Relaxed structures: MoAl2

In MoAl2, every Mo atom was replaced by Nb or W. Each began in the structure of MoAl2, and the atoms and the lattice relaxed within its symmetry.

NbAl2 (I4/mmm), unstable to distortion according to a learned potential, relaxed in PBEsol (GPAW):
{"group": "I4/mmm", "cell": {"a": 3.093, "c": 10.129}, "sites": [["Al", "4e", 0, 0, 0.3289], ["Nb", "2a", 0, 0, 0]]}

WAl2 (I4/mmm), unstable to distortion according to a learned potential, relaxed in PBEsol (GPAW):
{"group": "I4/mmm", "cell": {"a": 3.22, "c": 8.768}, "sites": [["Al", "4e", 0, 0, 0.3385], ["W", "2a", 0, 0, 0]]}

NbAl2 (I4/mmm), held on the lattice of MoAl2, relaxed in PBEsol (GPAW):
{"group": "I4/mmm", "cell": {"a": 3.214, "c": 8.782}, "sites": [["Al", "4e", 0, 0, 0.3288], ["Nb", "2a", 0, 0, 0]]}
